Orthorhombic Bi3Fe2AlO9 from first principles

The starting structure is that of BiFeO3 (R-3m), with 1/3 of the Fe replaced by Al in one ordered arrangement.

VASP relaxed the cell in PBEsol, with PBE PAW potentials (O, Al, Fe, Bi_d), a 520 eV cutoff, Gaussian smearing of 0.1 eV. That geometry also served for r2SCAN (VASP). A copy was also relaxed with the machine-learned potential PET-OMat-S.

Computing times, on virtual CPUs of a shared server
Method | k-points | One run
PBEsol (VASP) | 6×6×8 | 2.7 min on 16 CPUs
r2SCAN (VASP) | 6×6×8 | 17 min on 12 CPUs
PET-OMat-S | n/a | under 1 s on 1 CPU
One run is the wall time to compute the 15-atom cell from scratch, at fixed geometry with those k-points, plus any analysis of its bands, orbitals and charges, which differs between methods.

A machine-learned potential finds that this structure, once disturbed, distorts and gains at least 148 meV per atom. The density of states is a broadened average over interpolated bands, and can be 20% or more from the value at the Fermi level itself. PBEsol often misses the gap of magnetic compounds like this one. Bulk Bi3Fe2AlO9 was computed with parallel spins. At its relaxed geometry under PBEsol, one antiparallel start ends about 390 meV per magnetic atom higher, and no other order was tried.

The crystal is orthorhombic (Cmmm). Its primitive cell in POSCAR format:
Bi3Fe2AlO9
1.0
2.6878 -8.0968 0.0133
2.6878 8.0968 0.0133
-0.0187 0 3.7754
O Al Fe Bi
9 1 2 3
Direct
0.1605 0.8395 0
0.5 0 0.5
0.34 0.175 0.5
0.5 0.5 0
0.825 0.66 0.5
0.66 0.825 0.5
0.8395 0.1605 0
0.175 0.34 0.5
0 0.5 0.5
0.5 0.5 0.5
0.1693 0.8307 0.5
0.8307 0.1693 0.5
0.6585 0.3415 0
0 0 0
0.3415 0.6585 0

At 0 K, PET-OMat-S finds it unstable, with imaginary vibration at the zone centre (down to 231i cm⁻¹).

Method | Formation energy (eV/atom) | Spin moment per atom (μB) | Volume per atom (Å³) | Density of states within 0.4 eV of E_F (states/eV per atom)
PBEsol | −1.482 | 0.40 | 10.96 | 0.36
PET-OMat-S | n/a | n/a | 11.95 | n/a
r2SCAN | n/a | 0.55 | n/a | 0.27

It has no band gap in PBEsol, and the states at the Fermi level are mainly Fe d.